Relaxed structures: AlTaSe2Te2

A uniaxial stress strained a sheet of AlTaSe2Te2 along a shortest lattice vector. Positive strain is tensile. The atoms and the rest of the lattice relaxed, so that the only stress is the imposed one.

A sheet of AlTaSe2Te2, -3% uniaxial strain along a shortest lattice vector, relaxed in PBEsol (GPAW):
6
Lattice="3.2941 0 0 0 6.797 0 0 0 16.4314" pbc="T T F"
Te 0 4.631 6.533
Se 1.647 1.271 6.604
Ta 0 0.162 8.187
Al 1.647 3.221 8.325
Se 0 2.143 9.798
Te 1.647 5.564 9.982

A sheet of AlTaSe2Te2, -1.5% uniaxial strain along a shortest lattice vector, relaxed in PBEsol (GPAW):
6
Lattice="3.345 0 0 0 6.7746 0 0 0 16.4314" pbc="T T F"
Te 0 4.612 6.538
Se 1.672 1.246 6.619
Ta 0 0.158 8.202
Al 1.672 3.214 8.308
Se 0 2.157 9.785
Te 1.672 5.55 9.977

A sheet of AlTaSe2Te2, +1.5% uniaxial strain along a shortest lattice vector, relaxed in PBEsol (GPAW):
6
Lattice="3.4469 0 0 0 6.7258 0 0 0 16.4314" pbc="T T F"
Se 1.723 1.187 6.648
Te 0 4.572 6.553
Ta 0 0.152 8.239
Al 1.723 3.199 8.265
Se 0 2.187 9.756
Te 1.723 5.518 9.967

A sheet of AlTaSe2Te2, +3% uniaxial strain along a shortest lattice vector, relaxed in PBEsol (GPAW):
6
Lattice="3.4978 0 0 0 6.6856 0 0 0 16.4314" pbc="T T F"
Te 0 4.546 6.564
Se 1.749 1.135 6.665
Al 1.749 3.18 8.218
Ta 0 0.152 8.277
Se 0 2.216 9.738
Te 1.749 5.486 9.965

A sheet of AlTaSe2Te2, +3% uniaxial strain along a shortest lattice vector, other dimensions held, relaxed in PBEsol (GPAW):
6
Lattice="3.4978 0 0 0 6.7516 0 0 0 16.4314" pbc="T T F"
Te 0 4.601 6.573
Se 1.749 1.143 6.672
Al 1.749 3.199 8.209
Ta 0 0.157 8.287
Se 0 2.237 9.729
Te 1.749 5.541 9.959
